Crystal record: LaCoIn3Ga (Cmcm)

The starting structure is that of LaNiIn4 (Cmcm), with Ni replaced by Co, and the In on one of its sites replaced by Ga.

VASP relaxed the atoms and the lattice in PBE, with PBE PAW potentials (Co, Ga_d, In_d, La), a 520 eV cutoff, Gaussian smearing of 0.1 eV and 6×4×6 k-points along the computed cell's own vectors. The spins are collinear and spin–orbit coupling is left out, so no moment has an orbital part. An atom's moment is the part within a sphere round it, so the atoms' moments needn't add up to the cell's.

Computing times, on virtual CPUs of a shared Intel Xeon server
Method | k-points | Work | Runs | Total CPU time
PBE (VASP) | 6×4×6 | 1 cell of 12 atoms, relaxed | 6 | 17 h
A total includes any relaxation, mostly from another method's geometry, and further runs for band edges, spin states, other properties or references, whose cells and meshes can differ.

The PBE formation energy is against the pure elements, each relaxed by the same method, and has no fitted corrections. In a test on known compounds, such values lay typically 0.05 eV per atom from measured enthalpies, and over 0.18 in one case of ten. It doesn't show whether the crystal is stable against other compounds.

Net spin moment of the 12-atom cell: PBE gives 0.00 μB
Formation energy: PBE gives −0.300 eV/atom
Volume: PBE gives 22.48 Å³ per atom

In PBE the state given has no atom with a moment of 0.1 μB or more, and no gap or one of under 0.1 eV. Its spins started with sizes of 2.5 μB on Co. The crystal was first relaxed from a start with parallel spins, and two other patterns of signs were then tried at that geometry. Both ended with much the same moments as the first. An order that wasn't tried may lie lower. The relaxation kept the symmetry of the atoms and their starting spins. Any distortions of under 0.02 Å were then averaged out.

The crystal is orthorhombic, Cmcm (No. 63), with a = 4.441 Å, b = 16.903 Å, c = 7.186 Å. These and the sites are of the conventional cell, and the computed one has 12 atoms.

Element | Site | Position | Spin moment in PBE (μB)
Co | 4c | 0, 0.2263, 1/4 | 0.00
Ga | 4b | 0, 1/2, 0 | 0.00
In | 4c | 0, 0.0746, 1/4 | 0.00
In | 8f | 0, 0.6879, 0.0482 | 0.00
La | 4c | 0, 0.1165, 3/4 | 0.00